Relaxed structures: Ge3Si5

In Ge3Si5, a fraction x of the Ge atoms was replaced by Sn. Every composition used one cell of 8 atoms with 3 of these sites, and the atoms and the lattice relaxed.

Ge3Si5 (Amm2), relaxed in r2SCAN (VASP):
{"group": "Amm2", "cell": {"a": 3.905, "b": 7.809, "c": 11.024}, "sites": [["Ge", "2a", 0, 0, 0.3779], ["Ge", "2b", 0.5, 0, 0.2471], ["Ge", "2b", 0.5, 0, 0.7501], ["Si", "2a", 0, 0, 0.8775], ["Si", "4d", 0, 0.2471, 0.0013], ["Si", "4e", 0.5, 0.25, 0.6224]]}

Ge3Si5 (Amm2), relaxed in LDA (CP2K):
{"group": "Amm2", "cell": {"a": 3.863, "b": 7.724, "c": 10.898}, "sites": [["Ge", "2a", 0, 0, 0.3773], ["Ge", "2b", 0.5, 0, 0.2474], ["Ge", "2b", 0.5, 0, 0.7502], ["Si", "2a", 0, 0, 0.8774], ["Si", "4d", 0, 0.2475, 0.0012], ["Si", "4e", 0.5, 0.2499, 0.6227]]}

SnGe2Si5 (Amm2), relaxed in r2SCAN (VASP):
{"group": "Amm2", "cell": {"a": 3.981, "b": 7.975, "c": 11.285}, "sites": [["Ge", "2a", 0, 0, 0.377], ["Ge", "2b", 0.5, 0, 0.2462], ["Si", "2a", 0, 0, 0.8882], ["Si", "4d", 0, 0.2468, 0.0014], ["Si", "4e", 0.5, 0.241, 0.1177], ["Sn", "2b", 0.5, 0, 0.7502]]}

SnGe2Si5 (Amm2), relaxed in PBEsol (VASP):
{"group": "Amm2", "cell": {"a": 3.976, "b": 7.965, "c": 11.257}, "sites": [["Ge", "2a", 0, 0, 0.3769], ["Ge", "2b", 0.5, 0, 0.2463], ["Si", "2a", 0, 0, 0.8884], ["Si", "4d", 0, 0.2474, 0.0014], ["Si", "4e", 0.5, 0.241, 0.1176], ["Sn", "2b", 0.5, 0, 0.7502]]}

SnGe2Si5 (Amm2), relaxed in LDA (CP2K):
{"group": "Amm2", "cell": {"a": 3.936, "b": 7.881, "c": 11.13}, "sites": [["Ge", "2a", 0, 0, 0.3766], ["Ge", "2b", 0.5, 0, 0.2467], ["Si", "2a", 0, 0, 0.8874], ["Si", "4d", 0, 0.2475, 0.0013], ["Si", "4e", 0.5, 0.2414, 0.1182], ["Sn", "2b", 0.5, 0, 0.7503]]}

Sn2GeSi5 (Amm2), relaxed in PBEsol (VASP):
{"group": "Amm2", "cell": {"a": 4.037, "b": 8.125, "c": 11.495}, "sites": [["Ge", "2b", 0.5, 0, 0.2367], ["Si", "2a", 0, 0, 0.8883], ["Si", "4d", 0, 0.2378, 0.0056], ["Si", "4e", 0.5, 0.2407, 0.118], ["Sn", "2a", 0, 0, 0.3773], ["Sn", "2b", 0.5, 0, 0.7505]]}

Sn2GeSi5 (Amm2), relaxed in LDA (CP2K):
{"group": "Amm2", "cell": {"a": 4.0, "b": 8.033, "c": 11.349}, "sites": [["Ge", "2b", 0.5, 0, 0.2379], ["Si", "2a", 0, 0, 0.8872], ["Si", "4d", 0, 0.2384, 0.0053], ["Si", "4e", 0.5, 0.2409, 0.1185], ["Sn", "2a", 0, 0, 0.3767], ["Sn", "2b", 0.5, 0, 0.7506]]}

Sn3Si5 (Amm2), relaxed in r2SCAN (VASP):
{"group": "Amm2", "cell": {"a": 4.1, "b": 8.305, "c": 11.803}, "sites": [["Si", "2a", 0, 0, 0.888], ["Si", "4d", 0, 0.2373, 0.0049], ["Si", "4e", 0.5, 0.2497, 0.1133], ["Sn", "2a", 0, 0, 0.3882], ["Sn", "2b", 0.5, 0, 0.2373], ["Sn", "2b", 0.5, 0, 0.7501]]}

Sn3Si5 (Amm2), relaxed in LDA (CP2K):
{"group": "Amm2", "cell": {"a": 4.052, "b": 8.188, "c": 11.595}, "sites": [["Si", "2a", 0, 0, 0.8871], ["Si", "4d", 0, 0.2383, 0.0046], ["Si", "4e", 0.5, 0.2498, 0.1141], ["Sn", "2a", 0, 0, 0.3868], ["Sn", "2b", 0.5, 0, 0.2384], ["Sn", "2b", 0.5, 0, 0.7503]]}
